Crystal record: CI3F3Sn (C2/m)

This crystal was modelled from CCl3F3Si (C2/m) by replacing Cl by I, then replacing Si by Sn.

Method
rVV10: plane-wave DFT (our DFT code), gave the structure
HSE06+D3(BJ): hybrid DFT (our DFT code), at the rVV10 geometry

Computing times, on virtual CPUs of a shared AMD EPYC server
Method | k-points | One run
rVV10 (our DFT code) | 3×3×4 | 86 s on 1 CPU
r2SCAN+D3(BJ) (VASP) | 3×3×4 | not given
HSE06+D3(BJ) (our DFT code) | 2×2×2 | 61 s on 2 CPUs
HSEsol (our DFT code) | 2×2×2 | 56 s on 2 CPUs
One run is the wall time to compute the 16-atom cell from scratch, at fixed geometry with those k-points, plus any analysis of its bands, orbitals and charges, which differs between methods.

The cell's proportions changed by 28% as it relaxed. Spin-orbit coupling is left out of the properties listed below, though the crystal holds I. The formation energy's elemental references include diamond-cubic C and the I2 molecule.

Properties
Property | rVV10 | HSE06+D3(BJ)
Band gap (eV) | 1.54 | 2.64
Formation energy (eV/atom) | −1.095 | n/a
Volume per atom (Å³) | 30.00 | n/a
Harmonic-mean electron mass (m_e) | 0.982 | n/a

In rVV10 the gap is indirect; the valence edge is mainly I p; the conduction edge is mainly I p and Sn s. Local-orbital rev-vdW-DF2 in the program CP2K has no result, as its relaxation didn't settle in 14 steps. TASK in the program GPAW has no result, as it didn't converge within the allowed steps.

Stability
At 0 K, rVV10 finds a vibration that is very soft or unstable.

Structure
The crystal is monoclinic (C2/m). Its primitive cell in extended XYZ format, in Å:
16
Lattice="7.1286 -4.796 -1.0053 7.1286 4.796 -1.0053 -1.432 0 7.2225" pbc="T T T"
C 8.87 0 0.43
C 3.956 0 4.782
F 4.619 1.101 4.327
F 4.619 -1.101 4.327
F 8.76 0 -0.941
F 8.206 1.101 0.885
F 4.065 0 6.153
F 8.206 -1.101 0.885
Sn 1.775 0 4.135
Sn 11.05 0 1.077
I 1.649 0 1.422
I 5.052 2.581 0.987
I 7.774 -2.581 4.225
I 7.774 2.581 4.225
I 11.176 0 3.79
I 5.052 -2.581 0.987